Relaxed structures: Mg2HfTiN4

A uniaxial stress strained Mg2HfTiN4 along [001]. Positive strain is tensile. Indices refer to the conventional cell of the ordered crystal (P2/m). On the hexagonal axes of the simpler crystal in which Ti and Hf aren't told apart, [001] is of the type <10-10>. The atoms and the rest of the lattice relaxed, so that the only stress is the imposed one.

Mg2HfTiN4 (P2/m), +0.5% uniaxial strain along [001], relaxed in HSE06 (VASP):
{"group": "P2/m", "cell": {"a": 5.344, "b": 3.087, "c": 5.369, "beta": 109.63}, "sites": [["Hf", "1e", 0.5, 0.5, 0], ["Mg", "1a", 0, 0, 0], ["Mg", "1f", 0, 0.5, 0.5], ["N", "2m", 0.2659, 0, 0.7467], ["N", "2n", 0.2699, 0.5, 0.2642], ["Ti", "1g", 0.5, 0, 0.5]]}

Mg2HfTiN4 (P2/m), +0.5% uniaxial strain along [001], relaxed in PBEsol (Quantum ESPRESSO):
{"group": "P2/m", "cell": {"a": 5.348, "b": 3.093, "c": 5.377, "beta": 109.63}, "sites": [["Hf", "1e", 0.5, 0.5, 0], ["Mg", "1a", 0, 0, 0], ["Mg", "1f", 0, 0.5, 0.5], ["N", "2m", 0.2648, 0, 0.7461], ["N", "2n", 0.2694, 0.5, 0.2643], ["Ti", "1g", 0.5, 0, 0.5]]}

Mg2HfTiN4 (P2/m), +0.5% uniaxial strain along [001], relaxed in r2SCAN (VASP):
{"group": "P2/m", "cell": {"a": 5.354, "b": 3.096, "c": 5.384, "beta": 109.64}, "sites": [["Hf", "1e", 0.5, 0.5, 0], ["Mg", "1a", 0, 0, 0], ["Mg", "1f", 0, 0.5, 0.5], ["N", "2m", 0.2644, 0, 0.7472], ["N", "2n", 0.2682, 0.5, 0.2628], ["Ti", "1g", 0.5, 0, 0.5]]}

Mg2HfTiN4 (P2/m), +1% uniaxial strain along [001], relaxed in HSE06 (VASP):
{"group": "P2/m", "cell": {"a": 5.347, "b": 3.084, "c": 5.396, "beta": 109.81}, "sites": [["Hf", "1e", 0.5, 0.5, 0], ["Mg", "1a", 0, 0, 0], ["Mg", "1f", 0, 0.5, 0.5], ["N", "2m", 0.266, 0, 0.7465], ["N", "2n", 0.2702, 0.5, 0.2639], ["Ti", "1g", 0.5, 0, 0.5]]}

Mg2HfTiN4 (P2/m), +1% uniaxial strain along [001], relaxed in PBEsol (Quantum ESPRESSO):
{"group": "P2/m", "cell": {"a": 5.35, "b": 3.09, "c": 5.404, "beta": 109.8}, "sites": [["Hf", "1e", 0.5, 0.5, 0], ["Mg", "1a", 0, 0, 0], ["Mg", "1f", 0, 0.5, 0.5], ["N", "2m", 0.2649, 0, 0.7459], ["N", "2n", 0.2697, 0.5, 0.264], ["Ti", "1g", 0.5, 0, 0.5]]}

Mg2HfTiN4 (P2/m), +1% uniaxial strain along [001], relaxed in r2SCAN (VASP):
{"group": "P2/m", "cell": {"a": 5.356, "b": 3.093, "c": 5.41, "beta": 109.83}, "sites": [["Hf", "1e", 0.5, 0.5, 0], ["Mg", "1a", 0, 0, 0], ["Mg", "1f", 0, 0.5, 0.5], ["N", "2m", 0.2644, 0, 0.747], ["N", "2n", 0.2685, 0.5, 0.2625], ["Ti", "1g", 0.5, 0, 0.5]]}

Mg2HfTiN4 (P2/m), +1.5% uniaxial strain along [001], relaxed in HSE06 (VASP):
{"group": "P2/m", "cell": {"a": 5.351, "b": 3.081, "c": 5.423, "beta": 110.01}, "sites": [["Hf", "1e", 0.5, 0.5, 0], ["Mg", "1a", 0, 0, 0], ["Mg", "1f", 0, 0.5, 0.5], ["N", "2m", 0.266, 0, 0.7462], ["N", "2n", 0.2704, 0.5, 0.2636], ["Ti", "1g", 0.5, 0, 0.5]]}

Mg2HfTiN4 (P2/m), +1.5% uniaxial strain along [001], relaxed in PBEsol (Quantum ESPRESSO):
{"group": "P2/m", "cell": {"a": 5.352, "b": 3.087, "c": 5.431, "beta": 109.98}, "sites": [["Hf", "1e", 0.5, 0.5, 0], ["Mg", "1a", 0, 0, 0], ["Mg", "1f", 0, 0.5, 0.5], ["N", "2m", 0.265, 0, 0.7457], ["N", "2n", 0.27, 0.5, 0.2637], ["Ti", "1g", 0.5, 0, 0.5]]}

Mg2HfTiN4 (P2/m), +1.5% uniaxial strain along [001], relaxed in r2SCAN (VASP):
{"group": "P2/m", "cell": {"a": 5.359, "b": 3.09, "c": 5.437, "beta": 110.02}, "sites": [["Hf", "1e", 0.5, 0.5, 0], ["Mg", "1a", 0, 0, 0], ["Mg", "1f", 0, 0.5, 0.5], ["N", "2m", 0.2645, 0, 0.7468], ["N", "2n", 0.2688, 0.5, 0.2622], ["Ti", "1g", 0.5, 0, 0.5]]}

Mg2HfTiN4 (P2/m), +1.5% uniaxial strain along [001], other dimensions held, relaxed in HSE06 (VASP):
{"group": "P2/m", "cell": {"a": 5.351, "b": 3.09, "c": 5.423, "beta": 109.72}, "sites": [["Hf", "1e", 0.5, 0.5, 0], ["Mg", "1a", 0, 0, 0], ["Mg", "1f", 0, 0.5, 0.5], ["N", "2m", 0.2665, 0, 0.7471], ["N", "2n", 0.2707, 0.5, 0.2643], ["Ti", "1g", 0.5, 0, 0.5]]}

Mg2HfTiN4 (P2/m), +1.5% uniaxial strain along [001], other dimensions held, relaxed in PBEsol (Quantum ESPRESSO):
{"group": "P2/m", "cell": {"a": 5.356, "b": 3.096, "c": 5.431, "beta": 109.74}, "sites": [["Hf", "1e", 0.5, 0.5, 0], ["Mg", "1a", 0, 0, 0], ["Mg", "1f", 0, 0.5, 0.5], ["N", "2m", 0.2654, 0, 0.7464], ["N", "2n", 0.2702, 0.5, 0.2643], ["Ti", "1g", 0.5, 0, 0.5]]}

Mg2HfTiN4 (P2/m), +1.5% uniaxial strain along [001], other dimensions held, relaxed in r2SCAN (VASP):
{"group": "P2/m", "cell": {"a": 5.36, "b": 3.099, "c": 5.437, "beta": 109.74}, "sites": [["Hf", "1e", 0.5, 0.5, 0], ["Mg", "1a", 0, 0, 0], ["Mg", "1f", 0, 0.5, 0.5], ["N", "2m", 0.2649, 0, 0.7476], ["N", "2n", 0.269, 0.5, 0.2628], ["Ti", "1g", 0.5, 0, 0.5]]}
